Relaxed structures: La2InTe

The In and Te atoms of La2InTe were arranged in different patterns on the sites that they share. All patterns used one cell of 16 atoms with 8 of these sites, and the atoms and the lattice relaxed.

La2InTe (R-3m), R-3m order, relaxed in PBEsol (VASP):
{"group": "R-3m", "cell": {"a": 4.351, "c": 24.338}, "sites": [["In", "3a", 0, 0, 0], ["La", "6c", 0, 0, 0.2477], ["Te", "3b", 0, 0, 0.5]]}

La2InTe (P2/m), relaxed in PBEsol (VASP):
{"group": "P2/m", "cell": {"a": 4.794, "b": 4.291, "c": 6.44, "beta": 90.01}, "sites": [["In", "1a", 0, 0, 0], ["La", "1c", 0, 0, 0.5], ["La", "1e", 0.5, 0.5, 0], ["Te", "1h", 0.5, 0.5, 0.5]]}
